Relaxed structures: Mo2CoNi

Superlattices of Mo2CoNi and Mo2CoCu were built with (001) interfaces. Each has n planes of Ni and then n of Cu, and n was varied. Indices refer to the conventional cell of the ordered crystal (Pmm2). Each stands free: its atoms and lattice relaxed, so the two kinds of layer share one in-plane lattice. The two pure crystals are given unstrained, in the same structure.

Mo2CoNi (Pmm2), relaxed in PBEsol:
{"group": "Pmm2", "cell": {"a": 2.609, "b": 4.212, "c": 4.578}, "sites": [["Co", "1c", 0.5, 0, 0.5172], ["Mo", "1a", 0, 0, 0.9985], ["Mo", "1b", 0, 0.5, 0.3581], ["Ni", "1d", 0.5, 0.5, 0.8426]]}

Mo2CoNi (Pmm2), relaxed in r2SCAN+rVV10:
{"group": "Pmm2", "cell": {"a": 2.609, "b": 4.22, "c": 4.594}, "sites": [["Co", "1c", 0.5, 0, 0.5185], ["Mo", "1a", 0, 0, 0.9982], ["Mo", "1b", 0, 0.5, 0.358], ["Ni", "1d", 0.5, 0.5, 0.8418]]}

Mo4Co2CuNi (Pmm2), 1 + 1 superlattice, unstable to distortion according to a learned potential, relaxed in PBEsol:
{"group": "Pmm2", "cell": {"a": 2.611, "b": 4.236, "c": 9.204}, "sites": [["Co", "1c", 0.5, 0, 0.2596], ["Co", "1c", 0.5, 0, 0.76], ["Cu", "1d", 0.5, 0.5, 0.4193], ["Mo", "1a", 0, 0, 0.5038], ["Mo", "1a", 0, 0, 0.9983], ["Mo", "1b", 0, 0.5, 0.1743], ["Mo", "1b", 0, 0.5, 0.6805], ["Ni", "1d", 0.5, 0.5, 0.9206]]}

Mo4Co2CuNi (Pmm2), 1 + 1 superlattice, unstable to distortion according to a learned potential, relaxed in r2SCAN+rVV10:
{"group": "Pmm2", "cell": {"a": 2.614, "b": 4.244, "c": 9.234}, "sites": [["Co", "1c", 0.5, 0, 0.2605], ["Co", "1c", 0.5, 0, 0.7606], ["Cu", "1d", 0.5, 0.5, 0.4191], ["Mo", "1a", 0, 0, 0.5036], ["Mo", "1a", 0, 0, 0.998], ["Mo", "1b", 0, 0.5, 0.1741], ["Mo", "1b", 0, 0.5, 0.6803], ["Ni", "1d", 0.5, 0.5, 0.9202]]}

Mo4Co2CuNi (Pmm2), 2 + 2 superlattice, relaxed in r2SCAN:
{"group": "Pmm2", "cell": {"a": 2.621, "b": 4.253, "c": 18.521}, "sites": [["Co", "1c", 0.5, 0, 0.1295], ["Co", "1c", 0.5, 0, 0.3818], ["Co", "1c", 0.5, 0, 0.6312], ["Co", "1c", 0.5, 0, 0.8785], ["Cu", "1d", 0.5, 0.5, 0.2082], ["Cu", "1d", 0.5, 0.5, 0.4606], ["Mo", "1a", 0, 0, 0.2513], ["Mo", "1a", 0, 0, 0.5029], ["Mo", "1a", 0, 0, 0.75], ["Mo", "1a", 0, 0, 0.9981], ["Mo", "1b", 0, 0.5, 0.0858], ["Mo", "1b", 0, 0.5, 0.3382], ["Mo", "1b", 0, 0.5, 0.5912], ["Mo", "1b", 0, 0.5, 0.8391], ["Ni", "1d", 0.5, 0.5, 0.7112], ["Ni", "1d", 0.5, 0.5, 0.959]]}

Mo4Co2CuNi (Pmm2), 2 + 2 superlattice, relaxed in PBEsol:
{"group": "Pmm2", "cell": {"a": 2.612, "b": 4.234, "c": 18.405}, "sites": [["Co", "1c", 0.5, 0, 0.1291], ["Co", "1c", 0.5, 0, 0.3813], ["Co", "1c", 0.5, 0, 0.6308], ["Co", "1c", 0.5, 0, 0.8783], ["Cu", "1d", 0.5, 0.5, 0.2085], ["Cu", "1d", 0.5, 0.5, 0.4607], ["Mo", "1a", 0, 0, 0.2512], ["Mo", "1a", 0, 0, 0.5029], ["Mo", "1a", 0, 0, 0.7501], ["Mo", "1a", 0, 0, 0.9983], ["Mo", "1b", 0, 0.5, 0.086], ["Mo", "1b", 0, 0.5, 0.3384], ["Mo", "1b", 0, 0.5, 0.5913], ["Mo", "1b", 0, 0.5, 0.8391], ["Ni", "1d", 0.5, 0.5, 0.7114], ["Ni", "1d", 0.5, 0.5, 0.9593]]}

Mo4Co2CuNi (Pmm2), 2 + 2 superlattice, relaxed in r2SCAN+rVV10:
{"group": "Pmm2", "cell": {"a": 2.615, "b": 4.242, "c": 18.465}, "sites": [["Co", "1c", 0.5, 0, 0.1295], ["Co", "1c", 0.5, 0, 0.3818], ["Co", "1c", 0.5, 0, 0.6311], ["Co", "1c", 0.5, 0, 0.8785], ["Cu", "1d", 0.5, 0.5, 0.2083], ["Cu", "1d", 0.5, 0.5, 0.4606], ["Mo", "1a", 0, 0, 0.2512], ["Mo", "1a", 0, 0, 0.5028], ["Mo", "1a", 0, 0, 0.75], ["Mo", "1a", 0, 0, 0.9981], ["Mo", "1b", 0, 0.5, 0.0859], ["Mo", "1b", 0, 0.5, 0.3383], ["Mo", "1b", 0, 0.5, 0.5912], ["Mo", "1b", 0, 0.5, 0.8391], ["Ni", "1d", 0.5, 0.5, 0.7112], ["Ni", "1d", 0.5, 0.5, 0.959]]}

Mo2CoCu (Pmm2), relaxed in PBEsol:
{"group": "Pmm2", "cell": {"a": 2.605, "b": 4.266, "c": 4.634}, "sites": [["Co", "1c", 0.5, 0, 0.5231], ["Cu", "1d", 0.5, 0.5, 0.8361], ["Mo", "1a", 0, 0, 0.0065], ["Mo", "1b", 0, 0.5, 0.3507]]}

Mo2CoCu (Pmm2), relaxed in r2SCAN+rVV10:
{"group": "Pmm2", "cell": {"a": 2.61, "b": 4.273, "c": 4.648}, "sites": [["Co", "1c", 0.5, 0, 0.5251], ["Cu", "1d", 0.5, 0.5, 0.8353], ["Mo", "1a", 0, 0, 0.006], ["Mo", "1b", 0, 0.5, 0.3502]]}
